Relaxed structures: CdZn2Se3

Films of CdZn2Se3 with (10-10) faces were cut to different thicknesses. Each has the bulk's composition, and bare surfaces. Indices refer to the conventional cell of the ordered crystal (P63mc). The in-plane lattice was held at the bulk's, and all atoms relaxed.

The (10-10) surface of CdZn2Se3 (P63mc), 3.5 Å film, relaxed in PBEsol:
12
Lattice="4.07 0 0 0 20.2343 0 0 0 14.1751" pbc="T T F"
Se 2.035 2.214 6.071
Se 2.035 15.985 6.252
Se 2.035 9.144 6.362
Cd 0 3.53 6.891
Zn 0 17.079 6.898
Zn 0 10.222 7.036
Zn 2.035 0.105 7.139
Zn 2.035 6.961 7.277
Cd 2.035 13.647 7.284
Se 0 19.261 7.813
Se 0 5.868 7.923
Se 0 12.331 8.104

The (10-10) surface of CdZn2Se3 (P63mc), 7.1 Å film, relaxed in PBEsol:
24
Lattice="4.07 0 0 0 20.2343 0 0 0 17.7002" pbc="T T F"
Se 2.035 2.378 6.107
Se 2.035 16.249 6.272
Se 2.035 9.197 6.422
Cd 2.035 13.844 7.009
Zn 2.035 0.26 7.083
Zn 2.035 7.024 7.268
Cd 0 3.131 7.525
Zn 0 16.817 7.487
Zn 0 9.865 7.577
Se 0 12.395 7.637
Se 0 19.337 7.711
Se 0 5.852 7.851
Se 0 15.969 9.849
Se 0 9.22 9.989
Se 0 2.277 10.063
Zn 0 19.982 10.123
Zn 0 6.7 10.213
Cd 0 13.248 10.175
Zn 2.035 17.142 10.432
Zn 2.035 10.377 10.617
Cd 2.035 3.727 10.691
Se 2.035 19.314 11.278
Se 2.035 6.131 11.428
Se 2.035 12.495 11.593

The (10-10) surface of CdZn2Se3 (P63mc), 10.6 Å film, relaxed in PBEsol:
36
Lattice="4.07 0 0 0 20.2343 0 0 0 21.2254" pbc="T T F"
Se 2.035 2.396 6.031
Se 2.035 16.312 6.337
Se 2.035 9.24 6.478
Cd 2.035 13.88 6.952
Zn 2.035 0.311 7.071
Zn 2.035 7.058 7.277
Cd 0 3.182 7.436
Se 0 12.41 7.53
Zn 0 16.869 7.563
Zn 0 9.876 7.656
Se 0 19.385 7.719
Se 0 5.871 7.845
Se 0 2.328 9.947
Se 0 16.068 9.913
Se 0 9.191 10.042
Cd 0 13.416 9.981
Zn 0 20.12 10.08
Zn 0 6.724 10.18
Zn 2.035 16.841 11.046
Zn 2.035 10.003 11.145
Cd 2.035 3.299 11.245
Se 2.035 19.309 11.184
Se 2.035 5.951 11.313
Se 2.035 12.445 11.278
Se 2.035 15.988 13.381
Se 2.035 9.268 13.507
Zn 2.035 19.993 13.57
Se 2.035 2.293 13.696
Zn 2.035 6.752 13.662
Cd 2.035 13.299 13.789
Zn 0 17.175 13.949
Zn 0 10.428 14.155
Cd 0 3.763 14.273
Se 0 19.357 14.747
Se 0 6.195 14.888
Se 0 12.514 15.194
